Relaxed structures: GeSi2N4

One point defect at a time was put into GeSi2N4: N vacancy (site 3 of 4); Ge-on-Si antisite (site 1 of 2); N-on-Ge antisite. The perfect cell has 28 atoms. Its lattice was held, and the atoms relaxed.

A neutral N vacancy (site 3 of 4) in GeSi2N4 (Cc), 28-atom cell, spin-polarized, relaxed in PBE (VASP):
27
Lattice="-6.5775 0 -0.0064 0.0046 -4.6964 4.6883 0.0046 4.6964 4.6883" pbc="T T T"
Si -5.872 -1.21 1.254
Si -4.917 1.717 1.718
N -4.786 -0.03 1.993
N -0.303 -2.043 2.434
N -1.814 0.329 2.395
N -3.13 -2.457 2.567
N -6.284 2.253 2.68
Ge -3.299 -0.626 2.954
Si -0.784 1.142 3.541
Si -3.21 2.844 4.012
Si -6.556 -1.718 4.139
N -6.362 0.01 4.377
N -5.134 -2.655 4.68
N -3.474 -0.301 4.741
N -1.779 2.058 4.69
N -0.162 4.359 4.726
N -1.419 -2.256 5.001
Ge -4.868 0.952 5.204
Ge -1.658 -4.093 5.272
Si -2.484 -1.147 5.854
Si -1.652 1.73 6.44
N -1.488 0.011 6.719
N -3.479 -2.094 6.977
N -5.085 0.358 7.014
Ge -6.536 -0.603 7.579
Si -4.135 1.13 8.206
N -3.156 -0.103 9.039

A neutral Ge-on-Si antisite (site 1 of 2) in GeSi2N4 (Cc), 28-atom cell, relaxed in PBE (VASP):
28
Lattice="-6.5775 0 -0.0064 0.0046 -4.6964 4.6883 0.0046 4.6964 4.6883" pbc="T T T"
N -4.772 -0.066 2.047
N -0.217 -2.076 2.314
N -1.82 0.31 2.406
N -3.059 -2.461 2.614
N -6.436 2.287 2.655
Ge -3.278 -0.657 2.95
Si -0.853 1.171 3.549
Si -0.005 -1.737 4.042
Si -3.273 2.962 4.097
N -6.43 -0.016 4.352
N -5.144 -2.606 4.574
N -3.439 -0.328 4.747
N -1.858 2.075 4.694
N -0.155 4.399 4.76
N -4.713 2.428 4.945
N -1.411 -2.245 4.958
Ge -1.641 -4.059 5.297
Ge -4.93 0.607 5.261
Si -2.429 -1.151 5.881
Si -5.756 3.502 5.862
Ge -4.924 -2.944 6.411
Si -1.636 1.749 6.418
N -1.467 0.039 6.711
N -3.408 -2.03 7.051
N -5.087 0.295 7.064
Ge -0.003 -0.596 7.646
Si -4.099 1.155 8.188
N -3.127 -0.006 9.07

A neutral N-on-Ge antisite in GeSi2N4 (Cc), 28-atom cell, spin-polarized, relaxed in PBE (VASP):
28
Lattice="-6.5775 0 -0.0064 0.0046 -4.6964 4.6883 0.0046 4.6964 4.6883" pbc="T T T"
Ge -1.728 0.539 0.627
Si -5.718 -1.164 1.205
N -4.894 0.083 1.984
N -0.236 -2.049 2.325
N -3.067 -2.484 2.599
N -6.4 2.252 2.618
N -1.987 0.236 2.656
N -3.048 -0.33 3.177
Si -4.087 -3.486 3.479
Si -0.781 1.195 3.629
Si -3.298 2.944 4.049
Si -6.568 -1.786 4.05
N -6.414 -0.055 4.371
N -3.279 -0.284 4.533
N -5.122 -2.593 4.641
N -1.863 2.081 4.683
N -0.209 4.344 4.766
N -4.724 2.415 4.919
N -1.405 -2.341 4.99
Ge -4.895 0.593 5.211
Si -2.399 -1.2 5.832
Si -4.954 -2.963 6.383
Si -1.686 1.767 6.447
N -1.47 0.012 6.662
N -3.479 -2.067 6.957
N -5.075 0.296 7.033
Ge -0.011 -0.61 7.623
N -3.166 -0.039 9.044
